Relaxed structures: InLiO

In InLiO, one In atom in 8 was replaced by Hg or Pb. All runs used one cell of 24 atoms, in which the atoms and the lattice relaxed.

Hg substituting for In in InLiO (P4/mmm), 1 in 8, relaxed in PBEsol (VASP):
{"group": "I4/mmm", "cell": {"a": 8.38, "c": 9.067}, "sites": [["Hg", "2a", 0, 0, 0], ["In", "2b", 0, 0, 0.5], ["In", "4c", 0, 0.5, 0], ["In", "8h", 0.2409, 0.2409, 0], ["Li", "16n", 0, 0.2515, 0.2538], ["O", "4d", 0, 0.5, 0.25], ["O", "4e", 0, 0, 0.2796], ["O", "8f", 0.25, 0.25, 0.25]]}

Pb substituting for In in InLiO (P4/mmm), 1 in 8, relaxed in PBEsol (VASP):
{"group": "I4/mmm", "cell": {"a": 8.47, "c": 8.994}, "sites": [["In", "2b", 0, 0, 0.5], ["In", "4c", 0, 0.5, 0], ["In", "8h", 0.2468, 0.2468, 0.5], ["Li", "16n", 0, 0.2525, 0.2521], ["O", "4d", 0, 0.5, 0.25], ["O", "4e", 0, 0, 0.2621], ["O", "8f", 0.25, 0.25, 0.25], ["Pb", "2a", 0, 0, 0]]}
